Relaxed structures: CeIr2Sn2

In CeIr2Sn2, one Ce atom in 6 was replaced by La, Nd or Sm. All runs used one cell of 30 atoms, in which the atoms and the lattice relaxed.

CeIr2Sn2 (Cmme), spin-polarized, relaxed in PBEsol:
{"group": "Cmme", "cell": {"a": 6.201, "b": 6.209, "c": 10.889}, "sites": [["Ce", "4g", 0, 0.25, 0.7519], ["Ir", "4a", 0.25, 0, 0], ["Ir", "4g", 0, 0.25, 0.365], ["Sn", "4b", 0.25, 0, 0.5], ["Sn", "4g", 0, 0.25, 0.1314]]}

La substituting for Ce in CeIr2Sn2 (Cmme), 1 in 6, spin-polarized, relaxed in PBEsol:
{"group": "Cmm2", "cell": {"a": 6.216, "b": 18.668, "c": 10.884}, "sites": [["Ce", "2b", 0, 0.5, 0.7511], ["Ce", "4e", 0, 0.1658, 0.7518], ["Ce", "4e", 0, 0.3323, 0.2486], ["Ir", "2a", 0, 0, 0.634], ["Ir", "2b", 0, 0.5, 0.3655], ["Ir", "4c", 0.25, 0.25, 0.0008], ["Ir", "4e", 0, 0.1689, 0.3658], ["Ir", "4e", 0, 0.3342, 0.6354], ["Ir", "8f", 0.2492, 0.4163, 0.9984], ["La", "2a", 0, 0, 0.2481], ["Sn", "2a", 0, 0, 0.8684], ["Sn", "2b", 0, 0.5, 0.1305], ["Sn", "4c", 0.25, 0.25, 0.5034], ["Sn", "4e", 0, 0.1664, 0.1311], ["Sn", "4e", 0, 0.3325, 0.8687], ["Sn", "8f", 0.2497, 0.0837, 0.4994]]}
